Sc4BiSb3Te4 (I4mm)

This crystal was built from ScSbSe (P4/nmm) by replacing 25% of the Sb by Bi in an ordered pattern, then replacing Se by Te.

How was it computed?
The geometry is from r2SCAN (our DFT code, 500 eV cutoff) under symmetry constraints. Values from the hybrid HSE06 (our DFT code) and PBEsol (our DFT code) follow a separate relaxation.

Computing times, on virtual CPUs of a shared AMD EPYC server
Method | k-points | One run
r2SCAN (our DFT code) | 7×7×7 | 3.1 min on 1 CPU
PBEsol (our DFT code) | 7×7×7 | 1.7 min on 1 CPU
OFR2 (VASP) | 7×7×7 | not given
r2SCAN+SOC (our DFT code) | 7×7×7 | 2 min on 4 CPUs
HISS (our DFT code) | 7×7×7 | 82 s on 16 CPUs
HSE06 (our DFT code) | 7×7×7 | 82 s on 16 CPUs
One run is the wall time to compute the 12-atom cell from scratch, at fixed geometry with those k-points, plus any analysis of its bands, orbitals and charges, which differs between methods.

HSE06 tends to make a metal's bands too wide and its moments too large, so a GGA is often nearer to measurement. The density of states is a broadened average over interpolated bands, and can be 20% or more from the value at the Fermi level itself.

Where are the atoms?
The crystal is tetragonal (I4mm). Its primitive cell in POSCAR format:
Sc4BiSb3Te4
1.0
0 0 5.7978
0 -5.7978 0
9.9739 2.8989 -2.8989
Sc Te Bi Sb
4 4 1 3
Direct
0.8161 0.8161 0.1323
0.3219 0.3219 0.1439
0.6796 0.1796 0.8593
0.1796 0.6796 0.8593
0.1734 0.1734 0.8467
0.6698 0.6698 0.8396
0.3281 0.8281 0.1561
0.8281 0.3281 0.1561
0.9726 0.9726 0.4453
0.4759 0.4759 0.4517
0.5274 0.0274 0.5549
0.0274 0.5274 0.5549

What is known of its stability?
At 0 K, r2SCAN finds no imaginary vibration at the zone centre.

What does the calculation predict?
Formation energy (eV/atom): r2SCAN gives −0.916, HSE06 gives −0.906, PBEsol gives −0.822
Volume per atom (Å³): r2SCAN gives 27.94, HSE06 gives 27.25, PBEsol gives 26.18
Bulk modulus (GPa): PBEsol gives 53
Density of states within 0.4 eV of E_F (states/eV per atom): r2SCAN gives 0.47, HSE06 gives 0.38, PBEsol gives 0.46
Shear modulus (GPa): PBEsol gives 30

It has no band gap in r2SCAN, and the states at the Fermi level are mainly Sc d. It has none in HISS or HSE06 either.